Relaxed structures: Sr3AuSn3

One point defect at a time was put into Sr3AuSn3: Sr vacancy (7-fold site); Sn vacancy (next to 1 Au and 1 Sn); He interstitial. The perfect cell has 28 atoms. Its lattice was held, and the atoms relaxed.

Sr3AuSn3 (P-1), relaxed in r2SCAN:
{"group": "P-1", "cell": {"a": 4.917, "b": 6.394, "c": 15.231, "alpha": 87.28, "beta": 80.71, "gamma": 67.39}, "sites": [["Au", "2i", 0.368, 0.8757, 0.3887], ["Sn", "2i", 0.0948, 0.2703, 0.5391], ["Sn", "2i", 0.3052, 0.1527, 0.2344], ["Sn", "2i", 0.4626, 0.1501, 0.9234], ["Sr", "2i", 0.0133, 0.7386, 0.2343], ["Sr", "2i", 0.1774, 0.7254, 0.9201], ["Sr", "2i", 0.3406, 0.7057, 0.6142]]}

Sr3AuSn3 (P-1), relaxed in PBEsol:
{"group": "P-1", "cell": {"a": 4.864, "b": 6.317, "c": 15.03, "alpha": 87.59, "beta": 80.69, "gamma": 67.36}, "sites": [["Au", "2i", 0.3609, 0.8875, 0.3907], ["Sn", "2i", 0.1012, 0.2612, 0.5371], ["Sn", "2i", 0.3046, 0.1577, 0.2353], ["Sn", "2i", 0.4634, 0.1509, 0.9233], ["Sr", "2i", 0.0116, 0.7426, 0.2348], ["Sr", "2i", 0.1778, 0.7242, 0.92], ["Sr", "2i", 0.3447, 0.6943, 0.6155]]}

Sr3AuSn3 (P-1), relaxed in r2SCAN+D3(BJ):
{"group": "P-1", "cell": {"a": 4.889, "b": 6.347, "c": 15.125, "alpha": 87.42, "beta": 80.7, "gamma": 67.35}, "sites": [["Au", "2i", 0.3651, 0.8801, 0.3895], ["Sn", "2i", 0.0971, 0.2679, 0.5385], ["Sn", "2i", 0.3059, 0.1556, 0.2345], ["Sn", "2i", 0.4637, 0.1503, 0.9233], ["Sr", "2i", 0.013, 0.7402, 0.2343], ["Sr", "2i", 0.1776, 0.7244, 0.9201], ["Sr", "2i", 0.3417, 0.7009, 0.6149]]}

A neutral Sr vacancy (7-fold site) in Sr3AuSn3 (P-1), 28-atom cell, relaxed in r2SCAN:
27
Lattice="-5.9029 2.4584 0.0157 5.9029 7.3753 -0.0157 -0.2807 -2.4584 -15.0282" pbc="T T T"
Sr -1.838 2.5 -13.972
Sn 0.631 -0.011 -13.877
Sn 0.648 4.931 -13.858
Sr 3.986 4.87 -13.894
Sr -4.56 0.005 -11.511
Sn -1.12 -0.007 -11.533
Sr 1.343 2.453 -11.541
Sn -1.112 4.923 -11.517
Au 0.527 0.003 -9.189
Sr -1.92 2.462 -9.245
Au 0.54 4.914 -9.182
Sr 3.978 4.912 -9.24
Sn 1.439 2.458 -8.114
Sn 1.433 7.378 -8.106
Sn -1.724 0.005 -6.913
Sn -1.745 4.912 -6.887
Sr -4.261 2.46 -5.774
Au -0.849 2.459 -5.81
Sr 1.624 4.916 -5.786
Au -0.849 7.375 -5.817
Sn 0.814 2.439 -3.529
Sr 4.225 7.316 -3.48
Sn 0.835 7.406 -3.532
Sr -1.593 4.969 -3.387
Sn -0.869 2.411 -1.162
Sr -4.281 2.467 -1.178
Sn -0.837 7.411 -1.157

A neutral Sr vacancy (7-fold site) in Sr3AuSn3 (P-1), 28-atom cell, relaxed in PBEsol:
27
Lattice="-5.8307 2.4318 -0.0022 5.8307 7.2953 0.0022 -0.3223 -2.4318 -14.8289" pbc="T T T"
Sr -1.867 2.466 -13.779
Sn 0.589 0.005 -13.69
Sr 3.892 4.825 -13.688
Sn 0.595 4.868 -13.675
Sr -4.571 0.007 -11.364
Sn -1.177 -0.002 -11.371
Sr 1.262 2.427 -11.368
Sn -1.168 4.87 -11.352
Sr -1.997 2.435 -9.148
Sr 3.827 4.862 -9.128
Au 0.425 0.005 -9.032
Au 0.433 4.863 -9.022
Sn 1.33 2.43 -7.962
Sn 1.326 7.297 -7.962
Sn -1.661 0.005 -6.857
Sn -1.682 4.86 -6.835
Au -0.777 2.43 -5.78
Au -0.781 7.294 -5.784
Sr -4.147 2.428 -5.687
Sr 1.663 4.865 -5.685
Sn 0.837 2.419 -3.494
Sn 0.85 7.31 -3.489
Sr -1.553 4.908 -3.36
Sr 4.203 7.242 -3.435
Sr -4.227 2.437 -1.175
Sn -0.862 2.383 -1.152
Sn -0.856 7.332 -1.146

A neutral Sr vacancy (7-fold site) in Sr3AuSn3 (P-1), 28-atom cell, relaxed in r2SCAN+D3(BJ):
27
Lattice="-5.8571 2.4447 0.0069 5.8571 7.3341 -0.0069 -0.3005 -2.4447 -14.9229" pbc="T T T"
Sr -1.854 2.483 -13.872
Sn 0.609 -0.003 -13.779
Sr 3.929 4.846 -13.789
Sn 0.617 4.897 -13.766
Sn -1.149 -0.006 -11.453
Sr 1.302 2.44 -11.454
Sr -4.558 0.005 -11.436
Sn -1.14 4.895 -11.435
Sr -1.953 2.448 -9.196
Sr 3.9 4.886 -9.183
Au 0.481 0.004 -9.107
Au 0.493 4.888 -9.1
Sn 1.394 2.444 -8.038
Sn 1.39 7.336 -8.034
Sn -1.699 0.005 -6.88
Sn -1.72 4.885 -6.856
Au -0.815 2.444 -5.789
Au -0.816 7.333 -5.796
Sr -4.201 2.444 -5.725
Sr 1.64 4.89 -5.727
Sn 0.83 2.431 -3.503
Sr 4.205 7.279 -3.453
Sn 0.842 7.355 -3.5
Sr -1.572 4.938 -3.371
Sr -4.242 2.45 -1.175
Sn -0.859 2.402 -1.157
Sn -0.851 7.368 -1.151

A neutral Sn vacancy (next to 1 Au and 1 Sn) in Sr3AuSn3 (P-1), 28-atom cell, relaxed in r2SCAN:
27
Lattice="-5.9029 2.4584 0.0157 5.9029 7.3753 -0.0157 -0.2807 -2.4584 -15.0282" pbc="T T T"
Sr -1.871 2.496 -13.851
Sr 4.026 4.873 -13.869
Sn 0.586 -0.002 -13.841
Sn 0.628 4.922 -13.838
Sr -4.609 0.003 -11.467
Sn -1.159 -0.001 -11.495
Sr 1.293 2.453 -11.484
Sn -1.138 4.913 -11.485
Sr 3.904 4.922 -9.281
Au 0.493 -0.004 -9.157
Sr -1.964 2.456 -9.234
Au 0.505 4.933 -9.164
Sn 1.38 2.465 -8.078
Sn 1.374 7.377 -8.044
Sn -1.716 0.034 -6.906
Sn -1.704 4.899 -6.948
Au -0.815 7.381 -6.044
Sr 1.63 4.899 -5.856
Sr -4.236 2.49 -5.849
Au -0.832 2.466 -5.83
Sn 0.867 2.454 -3.514
Sr -1.579 4.965 -3.508
Sr 4.452 7.298 -3.53
Sn -0.735 7.364 -1.258
Sn -0.935 2.453 -1.163
Sr -4.295 2.501 -1.066
Sr 1.653 4.868 -1.094

A neutral Sn vacancy (next to 1 Au and 1 Sn) in Sr3AuSn3 (P-1), 28-atom cell, relaxed in PBEsol:
27
Lattice="-5.8307 2.4318 -0.0022 5.8307 7.2953 0.0022 -0.3223 -2.4318 -14.8289" pbc="T T T"
Sn 0.549 -0.002 -13.664
Sr -1.893 2.469 -13.675
Sr 3.935 4.822 -13.673
Sn 0.589 4.867 -13.651
Sr -4.594 0.004 -11.334
Sn -1.196 0 -11.338
Sr 1.232 2.427 -11.322
Sn -1.176 4.862 -11.326
Sr 3.791 4.865 -9.153
Sr -2.014 2.435 -9.132
Au 0.419 -0.001 -9.021
Au 0.427 4.875 -9.017
Sn 1.303 2.436 -7.937
Sn 1.318 7.298 -7.936
Sn -1.672 0.032 -6.86
Sn -1.683 4.849 -6.868
Au -0.797 7.302 -5.924
Au -0.802 2.436 -5.768
Sr -4.166 2.435 -5.746
Sr 1.626 4.87 -5.737
Sn 0.864 2.423 -3.483
Sr -1.552 4.922 -3.472
Sr 4.375 7.212 -3.482
Sn -0.927 2.426 -1.152
Sn -0.725 7.287 -1.245
Sr -4.237 2.466 -1.095
Sr 1.646 4.821 -1.101

A neutral Sn vacancy (next to 1 Au and 1 Sn) in Sr3AuSn3 (P-1), 28-atom cell, relaxed in r2SCAN+D3(BJ):
27
Lattice="-5.8571 2.4447 0.0069 5.8571 7.3341 -0.0069 -0.3005 -2.4447 -14.9229" pbc="T T T"
Sr -1.877 2.482 -13.759
Sr 3.976 4.847 -13.767
Sn 0.569 -0.002 -13.746
Sn 0.611 4.893 -13.742
Sr -4.591 0.002 -11.398
Sn -1.176 -0.001 -11.416
Sr 1.263 2.44 -11.402
Sn -1.158 4.886 -11.407
Sr -1.982 2.443 -9.179
Sr 3.846 4.893 -9.214
Au 0.462 -0.005 -9.088
Au 0.474 4.904 -9.092
Sn 1.351 2.449 -8.009
Sn 1.352 7.335 -7.987
Sn -1.707 0.032 -6.867
Sn -1.701 4.872 -6.903
Au -0.809 7.339 -5.977
Sr -4.205 2.463 -5.794
Au -0.827 2.451 -5.792
Sr 1.619 4.882 -5.795
Sn 0.866 2.439 -3.492
Sr -1.562 4.943 -3.489
Sr 4.392 7.261 -3.497
Sn -0.716 7.324 -1.264
Sn -0.929 2.442 -1.157
Sr -4.257 2.486 -1.079
Sr 1.653 4.842 -1.093

A neutral He interstitial in Sr3AuSn3 (P-1), 28-atom cell, relaxed in r2SCAN:
29
Lattice="-5.9029 2.4584 0.0157 5.9029 7.3753 -0.0157 -0.2807 -2.4584 -15.0282" pbc="T T T"
Sn 0.631 0.003 -13.869
Sr -1.875 2.463 -13.825
Sn 0.622 4.912 -13.816
Sr 4.036 4.916 -13.828
Sr -4.572 0.002 -11.489
Sn -1.117 0.006 -11.502
Sr 1.324 2.46 -11.5
Sn -1.136 4.923 -11.489
Au 0.55 -0.001 -9.182
Sr -1.92 2.461 -9.226
Au 0.551 4.917 -9.182
Sr 3.98 4.919 -9.246
Sn 1.433 2.456 -8.101
Sn 1.435 7.375 -8.104
Sn -1.721 0.001 -6.931
Sn -1.724 4.92 -6.929
Au -0.83 2.459 -5.854
Au -0.847 7.376 -5.855
Sr -4.257 2.459 -5.79
Sr 1.641 4.913 -5.808
Sn 0.833 7.367 -3.579
Sr 4.316 7.374 -3.55
Sn 0.844 2.458 -3.536
Sr -1.6 4.918 -3.52
Sr -4.319 2.49 -1.19
Sr 1.602 4.885 -1.208
Sn -0.853 7.366 -1.15
He 2.804 7.357 -1.16
Sn -0.895 2.475 -1.15

A neutral He interstitial in Sr3AuSn3 (P-1), 28-atom cell, relaxed in PBEsol:
29
Lattice="-5.8307 2.4318 -0.0022 5.8307 7.2953 0.0022 -0.3223 -2.4318 -14.8289" pbc="T T T"
Sn 0.586 0.003 -13.678
Sr -1.9 2.436 -13.644
Sn 0.58 4.859 -13.626
Sr 3.94 4.862 -13.631
Sr -4.572 0.002 -11.342
Sn -1.166 0.005 -11.338
Sr 1.252 2.434 -11.336
Sn -1.184 4.869 -11.326
Sr -1.987 2.433 -9.126
Sr 3.841 4.867 -9.128
Au 0.454 0.001 -9.031
Au 0.455 4.864 -9.031
Sn 1.344 2.429 -7.962
Sn 1.343 7.296 -7.963
Sn -1.674 0.002 -6.868
Sn -1.675 4.865 -6.87
Au -0.778 2.432 -5.802
Au -0.794 7.295 -5.809
Sr -4.162 2.433 -5.708
Sr 1.666 4.86 -5.708
Sn 0.849 2.433 -3.499
Sr -1.571 4.865 -3.483
Sn 0.838 7.288 -3.544
Sr 4.274 7.294 -3.492
Sr -4.266 2.466 -1.187
Sr 1.585 4.829 -1.187
He 2.781 7.275 -1.157
Sn -0.893 2.449 -1.137
Sn -0.849 7.285 -1.139

A neutral He interstitial in Sr3AuSn3 (P-1), 28-atom cell, relaxed in r2SCAN+D3(BJ):
29
Lattice="-5.8571 2.4447 0.0069 5.8571 7.3341 -0.0069 -0.3005 -2.4447 -14.9229" pbc="T T T"
Sn 0.608 0.003 -13.769
Sr -1.886 2.448 -13.73
Sn 0.598 4.885 -13.717
Sr 3.978 4.888 -13.727
Sr -4.562 0.002 -11.414
Sn -1.141 0.005 -11.421
Sr 1.288 2.446 -11.417
Sn -1.16 4.895 -11.408
Sr -1.945 2.446 -9.174
Sr 3.91 4.892 -9.185
Au 0.51 0 -9.107
Au 0.51 4.89 -9.106
Sn 1.398 2.442 -8.033
Sn 1.399 7.335 -8.036
Sn -1.707 0.001 -6.892
Sn -1.709 4.892 -6.892
Au -0.811 2.445 -5.821
Sr 1.645 4.886 -5.755
Au -0.827 7.335 -5.826
Sr -4.208 2.446 -5.746
Sn 0.836 7.327 -3.555
Sn 0.849 2.445 -3.511
Sr -1.584 4.89 -3.497
Sr 4.285 7.333 -3.516
Sr -4.28 2.474 -1.188
Sr 1.596 4.86 -1.196
He 2.786 7.317 -1.154
Sn -0.889 2.461 -1.144
Sn -0.849 7.323 -1.145
